Relaxed structures: SrAl2HfO6

In SrAl2HfO6, every Al atom was replaced by Sc, Ti, Fe or Ga. Each began in the structure of SrAl2HfO6, and the atoms and the lattice relaxed within its symmetry.

SrAl2HfO6 (Imm2), unstable to distortion according to a learned potential, relaxed in PBEsol:
{"group": "Imm2", "cell": {"a": 5.308, "b": 7.416, "c": 5.209}, "sites": [["Al", "4d", 0, 0.2564, 0.5002], ["Hf", "2a", 0, 0, 0.9635], ["O", "2a", 0, 0, 0.3614], ["O", "2b", 0, 0.5, 0.5651], ["O", "8e", 0.2259, 0.1941, 0.776], ["Sr", "2b", 0, 0.5, 0.0056]]}

SrGa2HfO6 (Imm2), held on the lattice of SrAl2HfO6, relaxed in PBEsol:
{"group": "Imm2", "cell": {"a": 5.308, "b": 7.416, "c": 5.209}, "sites": [["Ga", "4d", 0, 0.253, 0.4969], ["Hf", "2a", 0, 0, 0.9634], ["O", "2a", 0, 0, 0.3526], ["O", "2b", 0, 0.5, 0.5768], ["O", "8e", 0.2244, 0.1877, 0.7762], ["Sr", "2b", 0, 0.5, 0.0089]]}
